Relaxed structures: K2O

In K2O, a fraction x of the K atoms was replaced by Na. Every composition used one cell of 12 atoms with 8 of these sites, and the atoms and the lattice relaxed.

K5Na3O4 (Imm2), relaxed in PBEsol (VASP):
{"group": "Imm2", "cell": {"a": 7.863, "b": 8.714, "c": 7.579}, "sites": [["K", "2a", 0, 0, 0.0618], ["K", "8e", 0.2488, 0.1909, 0.7294], ["Na", "2a", 0, 0, 0.4387], ["Na", "2b", 0, 0.5, 0.5752], ["Na", "2b", 0, 0.5, 0.9523], ["O", "2a", 0, 0, 0.733], ["O", "2b", 0, 0.5, 0.2679], ["O", "4c", 0.2395, 0.5, 0.7768]]}

K5Na3O4 (Imm2), relaxed in r2SCAN (VASP):
{"group": "Imm2", "cell": {"a": 7.934, "b": 8.669, "c": 7.489}, "sites": [["K", "2a", 0, 0, 0.0661], ["K", "8e", 0.249, 0.1908, 0.7181], ["Na", "2a", 0, 0, 0.4401], ["Na", "2b", 0, 0.5, 0.5799], ["Na", "2b", 0, 0.5, 0.957], ["O", "2a", 0, 0, 0.7355], ["O", "2b", 0, 0.5, 0.2737], ["O", "4c", 0.2385, 0.5, 0.7876]]}

KNaO (Cmmm), relaxed in PBEsol (VASP):
{"group": "Cmmm", "cell": {"a": 7.291, "b": 8.853, "c": 3.842}, "sites": [["K", "4i", 0, 0.3085, 0], ["Na", "4h", 0.1887, 0, 0.5], ["O", "2a", 0, 0, 0], ["O", "2c", 0, 0.5, 0.5]]}

KNa7O4 (Imm2), relaxed in PBEsol (VASP):
{"group": "Imm2", "cell": {"a": 7.342, "b": 7.378, "c": 7.761}, "sites": [["K", "2a", 0, 0, 0.6971], ["Na", "2a", 0, 0, 0.3143], ["Na", "2b", 0, 0.5, 0.3004], ["Na", "2b", 0, 0.5, 0.6811], ["Na", "8e", 0.1904, 0.2472, 0.0054], ["O", "2a", 0, 0, 0.0248], ["O", "2b", 0, 0.5, 0.9922], ["O", "4d", 0, 0.2601, 0.4843]]}

KNa7O4 (Imm2), relaxed in r2SCAN (VASP):
{"group": "Imm2", "cell": {"a": 7.277, "b": 7.382, "c": 7.732}, "sites": [["K", "2a", 0, 0, 0.6975], ["Na", "2a", 0, 0, 0.3162], ["Na", "2b", 0, 0.5, 0.2994], ["Na", "2b", 0, 0.5, 0.6786], ["Na", "8e", 0.1896, 0.2473, 0.0065], ["O", "2a", 0, 0, 0.0273], ["O", "2b", 0, 0.5, 0.991], ["O", "4d", 0, 0.2611, 0.4821]]}
